Relaxed structures: Ru3Rh4Co7

The amount of Mn in Ru3Rh4Co7 was varied, by putting it in place of one Co atom (site 1 of 7) in cells of 42 and 14 atoms. In each cell the atoms and the lattice relaxed.

Mn substituting for Co (site 1 of 7) in Ru3Rh4Co7 (P3m1), 4.76% Mn, spin-polarized, relaxed in PBEsol:
{"group": "P31m", "cell": {"a": 4.533, "c": 28.591}, "sites": [["Co", "1a", 0, 0, 0.465], ["Co", "1a", 0, 0, 0.7503], ["Co", "2b", "1/3", "2/3", 0.0351], ["Co", "2b", "1/3", "2/3", 0.465], ["Co", "2b", "1/3", "2/3", 0.7502], ["Co", "3c", 0, 0.3332, 0.3982], ["Co", "3c", 0, 0.3333, 0.5315], ["Co", "3c", 0, 0.3348, 0.1025], ["Co", "3c", 0, 0.3358, 0.9682], ["Mn", "1a", 0, 0, 0.0347], ["Rh", "1a", 0, 0, 0.1735], ["Rh", "1a", 0, 0, 0.8962], ["Rh", "2b", "1/3", "2/3", 0.1741], ["Rh", "2b", "1/3", "2/3", 0.8955], ["Rh", "3c", 0, 0.3333, 0.2527], ["Rh", "3c", 0, 0.3333, 0.6777], ["Ru", "1a", 0, 0, 0.328], ["Ru", "1a", 0, 0, 0.6017], ["Ru", "2b", "1/3", "2/3", 0.328], ["Ru", "2b", "1/3", "2/3", 0.6017], ["Ru", "3c", 0, 0.3333, 0.8198]]}

Mn substituting for Co (site 1 of 7) in Ru3Rh4Co7 (P3m1), 14.3% Mn, spin-polarized, relaxed in PBEsol:
14
Lattice="2.6123 0 0 -1.3061 2.2623 0 0 0 28.4702" pbc="T T T"
Mn 0 1.508 1.005
Co 1.306 0.754 2.847
Rh 0 1.508 4.902
Rh 1.306 0.754 7.153
Ru 0 1.508 9.306
Co 1.306 0.754 11.315
Co 0 1.508 13.229
Co 1.306 0.754 15.13
Ru 0 1.508 17.136
Rh 1.306 0.754 19.312
Co 0 1.508 21.389
Ru 1.306 0.754 23.377
Rh 0 1.508 25.551
Co 1.306 0.754 27.638
